Crystal record: ZnAl2SnAs4 (I-42m)

ZnAl2SnAs4 was built from ZnIn2SnAs4 (I-42m) by replacing In by Al.

Method
We optimised the atoms and lattice with plane-wave r2SCAN in our DFT code, keeping the symmetry. For comparison we relaxed it with the hybrid HSE06 (our DFT code), PBEsol (our DFT code) and the machine-learned potential PET-OMat-S.

Computing times, on virtual CPUs of a shared AMD EPYC server
Method | k-points | One run
r2SCAN (our DFT code) | 6×6×6 | 60 s on 1 CPU
PBEsol (our DFT code) | 6×6×6 | 36 s on 1 CPU
SCAN (GPAW) | 6×6×6 | not given
r2SCAN50 (VASP) | 3×3×3 | not given
HSE06 (our DFT code) | 3×3×3 | 58 s on 1 CPU
HSE06 (VASP) | 3×3×3 | not given
PET-OMat-S | n/a | under 1 s on 1 CPU
One run is the wall time to compute the 8-atom cell from scratch, at fixed geometry with those k-points, plus any analysis of its bands, orbitals and charges, which differs between methods. Semilocal runs correct the energies, forces and stresses of HSE06 (our DFT code) and HSE06 (VASP) for a coarse k-mesh, and a single run's time leaves them out.

The HSE06 k-mesh is coarse, which can put its gap about 0.1 eV off.

Structure
The crystal is tetragonal (I-42m). Its primitive cell in fractional coordinates:
a, b, c = 7.067, 7.067, 7.067 Å; α, β, γ = 131.79°, 131.79°, 70.56°
Zn 0 0 0
As 0.8916 0.3684 0
As 0.6316 0.6316 0.5232
As 0.3684 0.8916 0
As 0.1084 0.1084 0.4768
Al 0.25 0.75 0.5
Al 0.75 0.25 0.5
Sn 0.5 0.5 0

Al has 4 As at 2.47 Å; Zn has 4 As at 2.46 Å; Sn has 4 As at 2.61 Å.

Properties
Property | r2SCAN | HSE06 | PBEsol | PET-OMat-S
Band gap (eV) | 1.26 | 1.62 | 0.75 | n/a
Formation energy (eV/atom) | −0.444 | −0.444 | −0.289 | −0.328
Volume per atom (Å³) | 24.03 | 24.16 | 23.88 | 24.85
Bulk modulus (GPa) | n/a | n/a | 67 | 59
Harmonic-mean electron mass (m_e) | n/a | 0.104 | 0.064 | n/a
Harmonic-mean hole mass (m_e) | 0.18 | 0.19 | 0.13 | n/a
Shear modulus (GPa) | n/a | n/a | 36 | 37
Debye temperature from elasticity (K) | n/a | n/a | 318 | 323

In r2SCAN the gap is direct; the valence edge is mainly As p; the conduction edge is mainly As s, Sn s and As p. r2SCAN50 typically makes a semiconductor's gap 2.2 eV too wide. The hybrid r2SCAN50 in the program VASP disagrees on the band gap, giving 3.74 eV.

Stability
At 0 K, r2SCAN finds no imaginary vibration at the zone centre.